Computed properties of LuPt7 (Fm-3m)

This crystal was modelled from ScPt7 (Fm-3m) by replacing Sc by Lu.

Method
VASP relaxed the cell in r2SCAN, with PBE PAW potentials (Lu, Pt), a 500 eV cutoff, Gaussian smearing of 0.1 eV. That geometry also served for the hybrid HSE06 (VASP). A copy was also relaxed with PBEsol (VASP) and the machine-learned potential PET-OMAD-S.

Computing times, on virtual CPUs of a shared AMD EPYC server
Method | k-points | One run
r2SCAN (VASP) | 8×8×8 | not given
r2SCAN (GPAW) | 8×8×8 | 2.5 min on 8 CPUs
PBEsol (VASP) | 8×8×8 | not given
MVS (VASP) | 8×8×8 | not given
r2SCAN+rVV10 (VASP) | 8×8×8 | not given
HSE06 (VASP) | 6×6×6 | not given
PET-OMAD-S | n/a | under 1 s on 1 CPU
One run is the wall time to compute the 8-atom cell from scratch, at fixed geometry with those k-points, plus any analysis of its bands, orbitals and charges, which differs between methods. HSE06 (VASP) takes its exact exchange from every second k-point along each axis.

HSE06 tends to make a metal's bands too wide and its moments too large, so a GGA is often nearer to measurement. The density of states is a broadened average over interpolated bands, and can be 20% or more from the value at the Fermi level itself.

Structure
The crystal is cubic (Fm-3m). Its primitive cell in fractional coordinates:
a, b, c = 5.659, 5.659, 5.659 Å; α, β, γ = 60°, 60°, 60°
Lu 0 0 0
Pt 0.5 0.5 0.5
Pt 0.5 0 0
Pt 0.5 0 0.5
Pt 0 0.5 0.5
Pt 0 0.5 0
Pt 0.5 0.5 0
Pt 0 0 0.5

Stability
At 0 K, PET-OMAD-S finds no imaginary vibration in a supercell of 64 atoms.

Properties
Property | Method and value
Formation energy (eV/atom) | r2SCAN gives −0.542, PBEsol gives −0.495, PET-OMAD-S gives −0.429
Volume per atom (Å³) | r2SCAN gives 16.01, PBEsol gives 15.66, PET-OMAD-S gives 15.66
Bulk modulus (GPa) | PET-OMAD-S gives 215
Density of states at E_F (states/eV per atom) | r2SCAN gives 0.95, HSE06 gives 0.77, PBEsol gives 1.01

It has no band gap in r2SCAN, and the states at the Fermi level are mainly Pt d. It has none in HSE06 either. With 11×11×11 k-points in place of 8×8×8, r2SCAN gives a density of states at E_F of 1.08 states/eV per atom.